Relaxed structures: MnZn

In MnZn, every Mn atom was replaced by Ni, Cu or Au. Each began in the structure of MnZn, and the atoms and the lattice relaxed within its symmetry.

AuZn (Pm-3m), held on the lattice of MnZn, relaxed in PBE (VASP):
{"group": "Pm-3m", "cell": {"a": 3.026}, "sites": [["Au", "1a", 0, 0, 0], ["Zn", "1b", 0.5, 0.5, 0.5]]}
